Computed properties of NaBa2CsCl6 (R3)

This crystal was built from NaSr2TlCl6 (R3) by replacing Tl by Cs, then replacing Sr by Ba.

The geometry is from r2SCAN (our DFT code, 500 eV cutoff) under symmetry constraints. Single-point runs followed with the hybrid HSE06 (VASP). Values from PBEsol (our DFT code) follow a separate relaxation.

Computing times, on virtual CPUs of a shared AMD EPYC server
Method | k-points | One run
r2SCAN (our DFT code) | 4×4×4 | 65 s on 1 CPU
PBEsol (our DFT code) | 4×4×4 | 36 s on 1 CPU
SCAN (VASP) | 4×4×4 | not given
LMBJ (VASP) | 4×4×4 | not given
DD-RSH-CAM (VASP) | 2×2×2 | not given
HSE06 (VASP) | 2×2×2 | not given
HSE06+BSE (VASP) | 3×3×3 | not given
One run is the wall time to compute the 10-atom cell from scratch, at fixed geometry with those k-points, plus any analysis of its bands, orbitals and charges, which differs between methods. One run of DD-RSH-CAM (VASP) leaves out the run for its permittivity. The time of a method with +BSE in its name includes its semilocal bands and screening, but not the run whose gap it borrows.

Trigonal, R3 (No. 146, hexagonal axes), with a = 7.877 Å, c = 20.587 Å
Na 3a (0, 0, 0.0039)
Cl 9b (0.0097, 0.3549, 0.2726), 9b (0.2950, 0.2391, 0.0995)
Ba 3a (0, 0, 0.2072), 3a (0, 0, 0.6946)
Cs 3a (0, 0, 0.4779)

Cs has 6 Cl at 3.36 to 3.64 Å; Ba has 6 Cl at 3.02 to 3.10 Å; Na has 6 Cl at 2.90 to 2.94 Å.

Band gap (eV): r2SCAN gives 5.72, HSE06 gives 6.39, PBEsol gives 5.09
Formation energy (eV/atom): r2SCAN gives −2.555, PBEsol gives −2.293
Volume per atom (Å³): r2SCAN gives 36.87, PBEsol gives 35.64
Mean static permittivity: r2SCAN gives 6.2, PBEsol gives 6.6
Bulk modulus (GPa): PBEsol gives 17
Harmonic-mean electron mass (m_e): r2SCAN gives 0.470, PBEsol gives 0.447

In r2SCAN the gap is indirect; the valence edge is mainly Cl p. LMBJ in the program VASP disagrees on the harmonic-mean electron mass, giving 2.337 m_e. The hybrid DD-RSH-CAM in the program VASP disagrees on the band gap, giving 8.68 eV. Excitons were added by the Bethe-Salpeter equation (HSE06+BSE, in VASP), on PBEsol bands moved rigidly to the gap of HSE06. The equation's k-mesh and limited bands can put its refractive index 5% off, or 10% near the absorption edge. HSE06's gap is often 1 to 3 eV too narrow in a wide-gap crystal, and about 1 eV in a thin film, which puts the excitons too low by as much, and an index up to 15% too high. In HSE06+BSE, the mean refractive index at 589 nm is 1.76.

At 0 K, r2SCAN finds no imaginary vibration at the zone centre, though the machine-learned potential PET-MAD-S 1.6+D3(BJ) finds a vibration that is very soft or unstable.